Relaxed structures: Ta3W2Mo

Films of Ta3W2Mo with (010) faces were cut to different thicknesses. Each has the bulk's composition, and bare surfaces. Indices refer to the conventional cell of the ordered crystal (Cmmm). On the cubic axes of the simpler crystal in which Mo and W aren't told apart, (010) is of the type {110}. The in-plane lattice was held at the bulk's, and all atoms relaxed.

The (010) surface of Ta3W2Mo (Cmmm), 6.8 Å film, relaxed in r2SCAN:
12
Lattice="6.4387 0 0 0 4.5694 0 0 0 17.5315" pbc="T T F"
Ta 1.608 0 6.522
Ta 4.83 0 6.522
W 0 2.285 6.539
Mo 3.219 2.285 6.52
W 0 0 8.766
W 3.219 0 8.766
Ta 1.611 2.285 8.766
Ta 4.827 2.285 8.766
Ta 1.608 0 11.009
Ta 4.83 0 11.009
W 0 2.285 10.992
Mo 3.219 2.285 11.011

The (010) surface of Ta3W2Mo (Cmmm), 6.8 Å film, relaxed in PBEsol:
12
Lattice="6.4063 0 0 0 4.5393 0 0 0 17.5315" pbc="T T F"
Ta 1.602 0 6.531
Ta 4.805 0 6.531
Mo 3.203 2.27 6.546
W 0 2.27 6.558
W 0 0 8.766
W 3.203 0 8.766
Ta 1.603 2.27 8.766
Ta 4.803 2.27 8.766
Ta 1.602 0 11.001
Ta 4.805 0 11.001
W 0 2.27 10.974
Mo 3.203 2.27 10.985

The (010) surface of Ta3W2Mo (Cmmm), 6.8 Å film, relaxed in r2SCAN+SOC:
12
Lattice="6.4382 0 0 0 4.5667 0 0 0 17.5315" pbc="T T F"
Ta 1.609 0 6.526
Ta 4.829 0 6.526
W 0 2.283 6.543
Mo 3.219 2.283 6.523
W 0 0 8.766
W 3.219 0 8.766
Ta 1.612 2.283 8.766
Ta 4.826 2.283 8.766
Ta 1.609 0 11.006
Ta 4.829 0 11.006
W 0 2.283 10.989
Mo 3.219 2.283 11.009

The (010) surface of Ta3W2Mo (Cmmm), 13.6 Å film, relaxed in r2SCAN:
24
Lattice="6.4387 0 0 0 4.5694 0 0 0 24.3141" pbc="T T F"
Ta 1.608 0 6.522
Ta 4.831 0 6.522
W 0 2.285 6.519
Mo 3.219 2.285 6.495
W 0 0 8.735
W 3.219 0 8.719
Ta 1.613 2.285 8.736
Ta 4.826 2.285 8.736
Ta 1.619 0 11.027
Ta 4.82 0 11.027
W 0 2.285 11.02
Mo 3.219 2.285 11.012
W 0 0 13.294
Mo 3.219 0 13.302
Ta 1.619 2.285 13.287
Ta 4.82 2.285 13.287
Ta 1.613 0 15.578
Ta 4.826 0 15.578
W 0 2.285 15.579
W 3.219 2.285 15.595
W 0 0 17.795
Mo 3.219 0 17.819
Ta 1.608 2.285 17.792
Ta 4.831 2.285 17.792

The (010) surface of Ta3W2Mo (Cmmm), 13.6 Å film, relaxed in PBEsol:
24
Lattice="6.4063 0 0 0 4.5393 0 0 0 24.3141" pbc="T T F"
Ta 1.6 0 6.546
Ta 4.806 0 6.546
Mo 3.203 2.27 6.544
W 0 2.27 6.56
W 3.203 0 8.739
W 0 0 8.754
Ta 1.605 2.27 8.757
Ta 4.801 2.27 8.757
Ta 1.611 0 11.034
Ta 4.796 0 11.034
W 0 2.27 11.026
Mo 3.203 2.27 11.02
W 0 0 13.288
Mo 3.203 0 13.294
Ta 1.611 2.27 13.28
Ta 4.796 2.27 13.28
Ta 1.605 0 15.557
Ta 4.801 0 15.557
W 0 2.27 15.56
W 3.203 2.27 15.575
W 0 0 17.754
Mo 3.203 0 17.77
Ta 1.6 2.27 17.768
Ta 4.806 2.27 17.768

The (010) surface of Ta3W2Mo (Cmmm), 13.6 Å film, relaxed in r2SCAN+SOC:
24
Lattice="6.4382 0 0 0 4.5667 0 0 0 24.3141" pbc="T T F"
Ta 1.608 0 6.525
Ta 4.83 0 6.525
W 0 2.283 6.522
Mo 3.219 2.283 6.498
W 0 0 8.738
W 3.219 0 8.722
Ta 1.613 2.283 8.738
Ta 4.825 2.283 8.738
Ta 1.619 0 11.028
Ta 4.819 0 11.028
W 0 2.283 11.021
Mo 3.219 2.283 11.011
W 0 0 13.293
Mo 3.219 0 13.303
Ta 1.619 2.283 13.286
Ta 4.819 2.283 13.286
Ta 1.613 0 15.576
Ta 4.825 0 15.576
W 0 2.283 15.576
W 3.219 2.283 15.592
W 0 0 17.792
Mo 3.219 0 17.817
Ta 1.608 2.283 17.79
Ta 4.83 2.283 17.79

The (010) surface of Ta3W2Mo (Cmmm), 20.3 Å film, relaxed in r2SCAN:
36
Lattice="6.4387 0 0 0 4.5694 0 0 0 31.0966" pbc="T T F"
Ta 1.607 0 6.503
Ta 4.831 0 6.503
W 0 2.285 6.497
Mo 3.219 2.285 6.471
W 0 0 8.716
W 3.219 0 8.7
Ta 1.612 2.285 8.713
Ta 4.826 2.285 8.713
Ta 1.618 0 11.003
Ta 4.82 0 11.003
W 0 2.285 10.999
Mo 3.219 2.285 10.985
W 0 0 13.272
Mo 3.219 0 13.277
Ta 1.617 2.285 13.265
Ta 4.822 2.285 13.265
Ta 1.613 0 15.548
Ta 4.826 0 15.548
W 0 2.285 15.548
W 3.219 2.285 15.548
W 0 0 17.825
Mo 3.219 0 17.82
Ta 1.617 2.285 17.832
Ta 4.822 2.285 17.832
Ta 1.618 0 20.093
Ta 4.82 0 20.093
W 0 2.285 20.097
Mo 3.219 2.285 20.112
W 0 0 22.38
W 3.219 0 22.397
Ta 1.612 2.285 22.383
Ta 4.826 2.285 22.383
Ta 1.607 0 24.593
Ta 4.831 0 24.593
W 0 2.285 24.6
Mo 3.219 2.285 24.626

The (010) surface of Ta3W2Mo (Cmmm), 20.3 Å film, relaxed in PBEsol:
36
Lattice="6.4063 0 0 0 4.5393 0 0 0 31.0966" pbc="T T F"
Ta 1.6 0 6.546
Ta 4.806 0 6.546
Mo 3.203 2.27 6.542
W 0 2.27 6.559
W 3.203 0 8.738
W 0 0 8.753
Ta 1.605 2.27 8.753
Ta 4.802 2.27 8.753
Ta 1.61 0 11.029
Ta 4.796 0 11.029
W 0 2.27 11.023
Mo 3.203 2.27 11.012
W 0 0 13.284
Mo 3.203 0 13.288
Ta 1.609 2.27 13.277
Ta 4.797 2.27 13.277
Ta 1.605 0 15.548
Ta 4.801 0 15.548
W 0 2.27 15.548
W 3.203 2.27 15.548
W 0 0 17.813
Mo 3.203 0 17.809
Ta 1.609 2.27 17.82
Ta 4.797 2.27 17.82
Ta 1.61 0 20.067
Ta 4.796 0 20.067
W 0 2.27 20.074
Mo 3.203 2.27 20.084
W 0 0 22.343
Ta 1.605 2.27 22.344
Ta 4.802 2.27 22.344
W 3.203 0 22.359
W 0 2.27 24.538
Ta 1.6 0 24.55
Ta 4.806 0 24.55
Mo 3.203 2.27 24.554

The (010) surface of Ta3W2Mo (Cmmm), 20.3 Å film, relaxed in r2SCAN+SOC:
36
Lattice="6.4382 0 0 0 4.5667 0 0 0 31.0966" pbc="T T F"
Ta 1.608 0 6.502
Ta 4.83 0 6.502
W 0 2.283 6.497
Mo 3.219 2.283 6.471
W 0 0 8.716
W 3.219 0 8.7
Ta 1.613 2.283 8.713
Ta 4.825 2.283 8.713
Ta 1.619 0 11.003
Ta 4.819 0 11.003
W 0 2.283 10.998
Mo 3.219 2.283 10.982
W 0 0 13.27
Mo 3.219 0 13.277
Ta 1.618 2.283 13.263
Ta 4.821 2.283 13.263
Ta 1.613 0 15.548
Ta 4.825 0 15.548
W 0 2.283 15.548
W 3.219 2.283 15.548
W 0 0 17.827
Mo 3.219 0 17.819
Ta 1.618 2.283 17.834
Ta 4.821 2.283 17.834
Ta 1.619 0 20.094
Ta 4.819 0 20.094
W 0 2.283 20.099
Mo 3.219 2.283 20.114
W 0 0 22.381
W 3.219 0 22.396
Ta 1.613 2.283 22.384
Ta 4.825 2.283 22.384
Ta 1.608 0 24.595
Ta 4.83 0 24.595
W 0 2.283 24.6
Mo 3.219 2.283 24.626
